Monoclinic Li2ZnThTe4 from first principles

This crystal was derived from Li2CaThTe4 (P2/m) by replacing Ca by Zn.

Method
Structure relaxed by r2SCAN in our DFT code. Relaxed separately: the hybrid HSE06 (our DFT code) and PBEsol (our DFT code).

Computing times, on virtual CPUs of a shared Intel Xeon server
Method | k-points | One run
r2SCAN (our DFT code) | 4×6×4 | 2.1 min on 2 CPUs
PBEsol (our DFT code) | 4×6×4 | 87 s on 1 CPU
r2SCAN+SOC (our DFT code) | 4×6×4 | 68 s on 6 CPUs
SCAN+rVV10 (VASP) | 4×6×4 | not given
HSE06 (our DFT code) | 2×4×2 | 3.1 min on 1 CPU
CAM-B3LYP (our DFT code) | 2×4×2 | 5.5 min on 1 CPU
One run is the wall time to compute the 8-atom cell from scratch, at fixed geometry with those k-points, plus any analysis of its bands, orbitals and charges, which differs between methods. Semilocal runs correct the energies, forces and stresses of HSE06 (our DFT code) and CAM-B3LYP (our DFT code) for a coarse k-mesh, and a single run's time leaves them out.

A machine-learned potential finds that this structure, once disturbed, distorts and gains at least 50 meV per atom. Spin-orbit coupling is left out of the properties listed below, though the crystal holds Te and Th. The HSE06 k-mesh is coarse, which can put its gap about 0.05 eV off.

Properties
Property | r2SCAN | HSE06 | PBEsol
Band gap (eV) | 0.82 | 1.08 | 0.36
Formation energy (eV/atom) | −1.007 | −1.005 | −0.812
Volume per atom (Å³) | 28.45 | 28.03 | 26.92
Harmonic-mean electron mass (m_e) | 0.429 | 0.385 | 0.389
Harmonic-mean hole mass (m_e) | 0.50 | 0.45 | 0.42
Highest TO phonon at Γ (cm⁻¹) | 276 | 281 | 288

In r2SCAN the gap is indirect; the valence edge is mainly Te p; the conduction edge is mainly Th d and Zn s. CAM-B3LYP typically makes a semiconductor's gap 2.5 eV too wide. The hybrid CAM-B3LYP in our DFT code disagrees on the band gap, giving 3.62 eV.

Stability
At 0 K, r2SCAN finds it unstable, with imaginary vibration at the zone centre (down to 60i cm⁻¹).

Structure
The crystal is monoclinic (P2/m). Its primitive cell in POSCAR format:
Li2ZnThTe4
1.0
7.5057 0 0.0078
0 4.2866 0
-2.5504 0 7.0724
Li Zn Te Th
2 1 4 1
Direct
0 0 0
0 0.5 0.5
0.5 0.5 0
0.2753 0 0.783
0.7247 0 0.217
0.2263 0.5 0.2531
0.7737 0.5 0.7469
0.5 0 0.5